NaCuIn2Se4 (I-42m)

This crystal was modelled from AgCuIn2Se4 (I-42m) by replacing Ag by Na.

r2SCAN: meta-GGA DFT (VASP), gave the structure
HSE06: hybrid DFT (VASP), at the r2SCAN geometry
PBEsol: plane-wave DFT (VASP), relaxed for itself
MACE-MPA-0: machine-learned potential, relaxed for itself

Computing times, on virtual CPUs of a shared Intel Xeon server
Method | k-points | One run
r2SCAN (VASP) | 6×6×6 | not given
r2SCAN (GPAW) | 6×6×6 | 4.9 min on 4 CPUs
PBEsol (VASP) | 6×6×6 | not given
HSE06 (VASP) | 3×3×3 | not given
HSEsol (VASP) | 3×3×3 | not given
MACE-MPA-0 | n/a | under 1 s on 1 CPU
One run is the wall time to compute the 8-atom cell from scratch, at fixed geometry with those k-points, plus any analysis of its bands, orbitals and charges, which differs between methods.

Property | Method and value
Band gap (eV) | r2SCAN gives 0.40, HSE06 gives 1.08, PBEsol gives 0.05
Formation energy (eV/atom) | r2SCAN gives −0.747, PBEsol gives −0.553, MACE-MPA-0 gives −0.610
Volume per atom (Å³) | r2SCAN gives 27.25, PBEsol gives 26.91, MACE-MPA-0 gives 28.23
Bulk modulus (GPa) | MACE-MPA-0 gives 39
Harmonic-mean electron mass (m_e) | r2SCAN gives 0.097
Harmonic-mean hole mass (m_e) | r2SCAN gives 0.33

In r2SCAN the gap is direct; the valence edge is mainly Cu d and Se p.

At 0 K, MACE-MPA-0 finds no imaginary vibration in a supercell of 64 atoms.

{"space_group": "I-42m (No. 121)", "abc_angstrom": [5.978, 5.978, 12.2], "angles": [90, 90, 90], "sites": [["Cu", "2b", 0, 0, 0.5], ["Se", "8i", 0.274, 0.274, 0.1233], ["Na", "2a", 0, 0, 0], ["In", "4d", 0, 0.5, 0.25]]}

Na has 4 Se at 2.76 Å; In has 4 Se at 2.63 Å; Cu has 4 Se at 2.43 Å.